Computed properties of CaBiO3 (R3)

The starting structure is a calculated one from the Open Quantum Materials Database.

Method
Structure relaxed by r2SCAN in our DFT code. Relaxed separately: PBEsol (our DFT code), the machine-learned potential MACE-MPA-0+D3(BJ) and the hybrid HSE06 (our DFT code).

Computing times, on virtual CPUs of a shared Intel Xeon server
Method | k-points | One run
r2SCAN (our DFT code) | 5×5×5 | 75 s on 1 CPU
r2SCAN (VASP) | 5×5×5 | not given
PBEsol (our DFT code) | 5×5×5 | 54 s on 1 CPU
r2SCAN+D3(BJ) (our DFT code) | 5×5×5 | 41 s on 1 CPU
SCAN+rVV10 (VASP) | 5×5×5 | not given
DD-RSH-CAM (VASP) | 3×3×3 | not given
HSE06 (our DFT code) | 2×2×2 | 30 s on 1 CPU
HSE06 (VASP) | 3×3×3 | not given
MACE-MPA-0+D3(BJ) | n/a | under 1 s on 1 CPU
One run is the wall time to compute the 10-atom cell from scratch, at fixed geometry with those k-points, plus any analysis of its bands, orbitals and charges, which differs between methods. One run of DD-RSH-CAM (VASP) leaves out the run for its permittivity. Semilocal runs correct the energies, forces and stresses of HSE06 (our DFT code) for a coarse k-mesh, and a single run's time leaves them out.

Structure
Trigonal, R3 (No. 146, hexagonal axes), with a = 5.881 Å, c = 14.830 Å
O 9b (0.3264, 0.0607, 0.1144), 9b (0.3199, 0.3910, 0.2817)
Ca 3a (0, 0, 0.9996), 3a (0, 0, 0.2215)
Bi 3a (0, 0, 0.5024), 3a (0, 0, 0.7155)

Ca has 6 O at 2.30 to 2.45 Å; Bi has 6 O at 2.08 to 2.48 Å.

Properties
Method | Formation energy (eV/atom) | Bulk modulus (GPa) | Shear modulus (GPa)
r2SCAN | −2.015 | n/a | n/a
PBEsol | −1.927 | 98 | 43
MACE-MPA-0+D3(BJ) | −2.128 | 100 | 42
HSE06 | −1.818 | n/a | n/a

Stability
At 0 K, PBEsol finds no imaginary vibration at the zone centre.